Orthorhombic Mg4BiSbP2O12 from first principles

Mg4BiSbP2O12 was modelled from Mg2BiPO6 (Cmcm) by replacing 50% of the Bi by Sb in an ordered pattern.

Method
The geometry is from HSE06 (VASP, 520 eV cutoff) under symmetry constraints. Values from r2SCAN (VASP) and the machine-learned potential MACE-MPA-0 follow a separate relaxation.

Computing times, on virtual CPUs of a shared Intel Xeon server
Method | k-points | One run
HSE06 (VASP) | 2×2×3 | 8.9 min on 16 CPUs
r2SCAN (VASP) | 3×3×4 | 4.3 min on 1 CPU
rSCAN (VASP) | 3×3×4 | 7 min on 1 CPU
DD-r2SCANH (VASP) | 2×2×2 | 3.6 min on 8 CPUs
MACE-MPA-0 | n/a | under 1 s on 1 CPU
One run is the wall time to compute the 20-atom cell from scratch, at fixed geometry with those k-points, plus any analysis of its bands, orbitals and charges, which differs between methods. One run of DD-r2SCANH (VASP) leaves out the run for its permittivity. Semilocal runs correct the energies, forces and stresses of HSE06 (VASP) for a coarse k-mesh, and a single run's time leaves them out.

Spin-orbit coupling is left out of the properties listed below, though the crystal holds Bi and Sb. The formation energy's elemental references include orthorhombic P. The HSE06 k-mesh is coarse, which can put its gap about 0.05 eV off.

Structure
{"space_group": "Amm2 (No. 38)", "abc_angstrom": [5.244, 7.791, 11.976], "angles": [90, 90, 90], "sites": [["O", "8f", 0.2463, 0.1668, 0.0004], ["O", "4c", 0.2594, 0, 0.6216], ["O", "4c", 0.2428, 0, 0.3748], ["O", "4d", 0, 0.16, 0.2292], ["O", "4e", 0.5, 0.3373, 0.2664], ["Mg", "4d", 0, 0.3071, 0.0989], ["Mg", "4e", 0.5, 0.1982, 0.4014], ["P", "2a", 0, 0, 0.3008], ["P", "2b", 0.5, 0, 0.6971], ["Sb", "2a", 0, 0, 0.9164], ["Bi", "2b", 0.5, 0, 0.0993]]}

Stability
At 0 K, MACE-MPA-0 finds no imaginary vibration in a supercell of 40 atoms.

Properties
Property | HSE06 | r2SCAN | MACE-MPA-0
Band gap (eV) | 4.70 | 3.92 | n/a
Formation energy (eV/atom) | −2.433 | −2.563 | −2.478
Volume per atom (Å³) | 12.23 | 12.14 | 12.67
Bulk modulus (GPa) | n/a | n/a | 82

The hybrid DD-r2SCANH in the program VASP disagrees on the band gap, giving 5.99 eV.